Relaxed structures: Ga3AlAs4

In Ga3AlAs4, every As atom was replaced by P or Sb. Each began in the structure of Ga3AlAs4, and the atoms and the lattice relaxed within its symmetry.

Ga3AlAs4 (P3m1), relaxed in r2SCAN (our DFT code):
{"group": "P3m1", "cell": {"a": 3.998, "c": 13.173}, "sites": [["Al", "1a", 0, 0, 0.7494], ["As", "1a", 0, 0, 0.437], ["As", "1a", 0, 0, 0.9368], ["As", "1c", "2/3", "1/3", 0.1872], ["As", "1c", "2/3", "1/3", 0.6871], ["Ga", "1a", 0, 0, 0.2501], ["Ga", "1c", "2/3", "1/3", 0.0004], ["Ga", "1c", "2/3", "1/3", 0.5001]]}

Ga3AlAs4 (P3m1), relaxed in optB86b-vdW (VASP):
{"group": "P3m1", "cell": {"a": 4.023, "c": 13.264}, "sites": [["Al", "1a", 0, 0, 0.7494], ["As", "1a", 0, 0, 0.437], ["As", "1a", 0, 0, 0.9365], ["As", "1c", "2/3", "1/3", 0.1871], ["As", "1c", "2/3", "1/3", 0.6873], ["Ga", "1a", 0, 0, 0.2501], ["Ga", "1c", "2/3", "1/3", 0.0003], ["Ga", "1c", "2/3", "1/3", 0.5003]]}

Ga3AlAs4 (P3m1), relaxed in r2SCAN+D3(BJ) (GPAW):
{"group": "P3m1", "cell": {"a": 3.986, "c": 13.135}, "sites": [["Al", "1a", 0, 0, 0.7494], ["As", "1a", 0, 0, 0.4371], ["As", "1a", 0, 0, 0.9365], ["As", "1c", "2/3", "1/3", 0.1872], ["As", "1c", "2/3", "1/3", 0.6873], ["Ga", "1a", 0, 0, 0.2501], ["Ga", "1c", "2/3", "1/3", 0.0003], ["Ga", "1c", "2/3", "1/3", 0.5002]]}

Ga3AlP4 (P3m1), relaxed in optB86b-vdW (VASP):
{"group": "P3m1", "cell": {"a": 3.86, "c": 12.726}, "sites": [["Al", "1a", 0, 0, 0.7496], ["Ga", "1a", 0, 0, 0.2501], ["Ga", "1c", "2/3", "1/3", 0.0004], ["Ga", "1c", "2/3", "1/3", 0.5], ["P", "1a", 0, 0, 0.4369], ["P", "1a", 0, 0, 0.9368], ["P", "1c", "2/3", "1/3", 0.1872], ["P", "1c", "2/3", "1/3", 0.687]]}

Ga3AlP4 (P3m1), relaxed in r2SCAN+D3(BJ) (GPAW):
{"group": "P3m1", "cell": {"a": 3.848, "c": 12.676}, "sites": [["Al", "1a", 0, 0, 0.7494], ["Ga", "1a", 0, 0, 0.2501], ["Ga", "1c", "2/3", "1/3", 0.0002], ["Ga", "1c", "2/3", "1/3", 0.5003], ["P", "1a", 0, 0, 0.4371], ["P", "1a", 0, 0, 0.9364], ["P", "1c", "2/3", "1/3", 0.1871], ["P", "1c", "2/3", "1/3", 0.6875]]}

Ga3AlP4 (P3m1), relaxed in LDA (CP2K):
{"group": "P3m1", "cell": {"a": 3.813, "c": 12.572}, "sites": [["Al", "1a", 0, 0, 0.7496], ["Ga", "1a", 0, 0, 0.2501], ["Ga", "1c", "2/3", "1/3", 0.0006], ["Ga", "1c", "2/3", "1/3", 0.4998], ["P", "1a", 0, 0, 0.4368], ["P", "1a", 0, 0, 0.9371], ["P", "1c", "2/3", "1/3", 0.1873], ["P", "1c", "2/3", "1/3", 0.6867]]}

Ga3AlSb4 (P3m1), relaxed in r2SCAN (our DFT code):
{"group": "P3m1", "cell": {"a": 4.33, "c": 14.278}, "sites": [["Al", "1a", 0, 0, 0.7496], ["Ga", "1a", 0, 0, 0.25], ["Ga", "1c", "2/3", "1/3", 0.0009], ["Ga", "1c", "2/3", "1/3", 0.4994], ["Sb", "1a", 0, 0, 0.4367], ["Sb", "1a", 0, 0, 0.9377], ["Sb", "1c", "2/3", "1/3", 0.1874], ["Sb", "1c", "2/3", "1/3", 0.6861]]}

Ga3AlSb4 (P3m1), relaxed in optB86b-vdW (VASP):
{"group": "P3m1", "cell": {"a": 4.351, "c": 14.351}, "sites": [["Al", "1a", 0, 0, 0.7497], ["Ga", "1a", 0, 0, 0.2501], ["Ga", "1c", "2/3", "1/3", 0.0008], ["Ga", "1c", "2/3", "1/3", 0.4996], ["Sb", "1a", 0, 0, 0.4367], ["Sb", "1a", 0, 0, 0.9375], ["Sb", "1c", "2/3", "1/3", 0.1873], ["Sb", "1c", "2/3", "1/3", 0.6862]]}

Ga3AlSb4 (P3m1), relaxed in r2SCAN+D3(BJ) (GPAW):
{"group": "P3m1", "cell": {"a": 4.303, "c": 14.192}, "sites": [["Al", "1a", 0, 0, 0.7497], ["Ga", "1a", 0, 0, 0.2501], ["Ga", "1c", "2/3", "1/3", 0.001], ["Ga", "1c", "2/3", "1/3", 0.4994], ["Sb", "1a", 0, 0, 0.4367], ["Sb", "1a", 0, 0, 0.9378], ["Sb", "1c", "2/3", "1/3", 0.1875], ["Sb", "1c", "2/3", "1/3", 0.686]]}

Ga3AlP4 (P3m1), held on the lattice of Ga3AlAs4, relaxed in r2SCAN (our DFT code):
{"group": "P3m1", "cell": {"a": 3.998, "c": 13.173}, "sites": [["Al", "1a", 0, 0, 0.7493], ["Ga", "1a", 0, 0, 0.2499], ["Ga", "1c", "2/3", "1/3", 0.0002], ["Ga", "1c", "2/3", "1/3", 0.4999], ["P", "1a", 0, 0, 0.4372], ["P", "1a", 0, 0, 0.9369], ["P", "1c", "2/3", "1/3", 0.1873], ["P", "1c", "2/3", "1/3", 0.6873]]}

Ga3AlP4 (P3m1), held on the lattice of Ga3AlAs4, relaxed in PBEsol (our DFT code):
{"group": "P3m1", "cell": {"a": 3.993, "c": 13.148}, "sites": [["Al", "1a", 0, 0, 0.7493], ["Ga", "1a", 0, 0, 0.2498], ["Ga", "1c", "2/3", "1/3", 0.0002], ["Ga", "1c", "2/3", "1/3", 0.4998], ["P", "1a", 0, 0, 0.4371], ["P", "1a", 0, 0, 0.9372], ["P", "1c", "2/3", "1/3", 0.1874], ["P", "1c", "2/3", "1/3", 0.6871]]}

Ga3AlP4 (P3m1), held on the lattice of Ga3AlAs4, relaxed in optB86b-vdW (VASP):
{"group": "P3m1", "cell": {"a": 4.023, "c": 13.264}, "sites": [["Al", "1a", 0, 0, 0.7494], ["Ga", "1a", 0, 0, 0.2499], ["Ga", "1c", "2/3", "1/3", 0.5002], ["Ga", "1c", "2/3", "1/3", 0.9999], ["P", "1a", 0, 0, 0.4373], ["P", "1a", 0, 0, 0.9365], ["P", "1c", "2/3", "1/3", 0.1872], ["P", "1c", "2/3", "1/3", 0.6877]]}

Ga3AlP4 (P3m1), held on the lattice of Ga3AlAs4, relaxed in r2SCAN+D3(BJ) (GPAW):
{"group": "P3m1", "cell": {"a": 3.986, "c": 13.135}, "sites": [["Al", "1a", 0, 0, 0.7493], ["Ga", "1a", 0, 0, 0.2499], ["Ga", "1c", "2/3", "1/3", 0.5002], ["Ga", "1c", "2/3", "1/3", 0], ["P", "1a", 0, 0, 0.4372], ["P", "1a", 0, 0, 0.9365], ["P", "1c", "2/3", "1/3", 0.1872], ["P", "1c", "2/3", "1/3", 0.6877]]}

Ga3AlP4 (P3m1), held on the lattice of Ga3AlAs4, relaxed in LDA (CP2K):
{"group": "P3m1", "cell": {"a": 3.965, "c": 13.06}, "sites": [["Al", "1a", 0, 0, 0.7493], ["Ga", "1a", 0, 0, 0.2499], ["Ga", "1c", "2/3", "1/3", 0.0003], ["Ga", "1c", "2/3", "1/3", 0.4998], ["P", "1a", 0, 0, 0.4371], ["P", "1a", 0, 0, 0.9371], ["P", "1c", "2/3", "1/3", 0.1874], ["P", "1c", "2/3", "1/3", 0.6872]]}
